Tetragonal Mg3NbIr4 from first principles

This crystal was derived from Mg3NbIr4 (P4/mmm) by rearranging the Mg and Nb atoms into a pattern of space group I41/amd.

How was it computed?
The geometry is from r2SCAN (our DFT code, 500 eV cutoff) under symmetry constraints. Single-point runs followed with the hybrid HSE06 (our DFT code). Values from PBEsol (our DFT code) follow a separate relaxation.

Computing times, on virtual CPUs of a shared Intel Xeon server
Method | k-points | One run
r2SCAN (our DFT code) | 6×6×6 | 2.2 min on 2 CPUs
r2SCAN (VASP) | 6×6×6 | not given
PBEsol (our DFT code) | 6×6×6 | 3.5 min on 1 CPU
HSE06 (our DFT code) | 6×6×6 | 3 min on 12 CPUs
HISS (our DFT code) | 6×6×6 | 2.7 min on 12 CPUs
One run is the wall time to compute the 16-atom cell from scratch, at fixed geometry with those k-points, plus any analysis of its bands, orbitals and charges, which differs between methods.

HSE06 tends to make a metal's bands too wide and its moments too large, so a GGA is often nearer to measurement. The density of states is a broadened average over interpolated bands, and can be 20% or more from the value at the Fermi level itself.

Where are the atoms?
The crystal is tetragonal (I41/amd). Its primitive cell in POSCAR format:
Mg3NbIr4
1.0
-4.4046 4.4046 0
-4.4046 -4.4046 0
4.4046 0 6.2048
Mg Nb Ir
6 2 8
Direct
0.0014 0.0014 0.0028
0.4986 0.4986 0.9972
0.25 0.25 0.5
0 0.5 0
0.2486 0.7486 0.4972
0.7514 0.2514 0.5028
0.75 0.75 0.5
0.5 0 0
0.379 0.875 0.25
0.871 0.375 0.25
0.625 0.121 0.75
0.125 0.629 0.75
0.871 0.875 0.25
0.379 0.375 0.25
0.125 0.121 0.75
0.625 0.629 0.75

What does the calculation predict?
Method | Formation energy (eV/atom) | Volume per atom (Å³) | Density of states within 0.4 eV of E_F (states/eV per atom)
r2SCAN | −0.555 | 15.05 | 0.28
HSE06 | n/a | n/a | 0.24
PBEsol | −0.433 | 14.90 | 0.30

It has no band gap in r2SCAN. It has none in HSE06 or HISS either.

What is known of its stability?
At 0 K, the machine-learned potential PET-OMat-S finds no imaginary vibration in a supercell of 64 atoms. In r2SCAN another ordering, of space group P4/mmm, lies 8 meV/atom lower.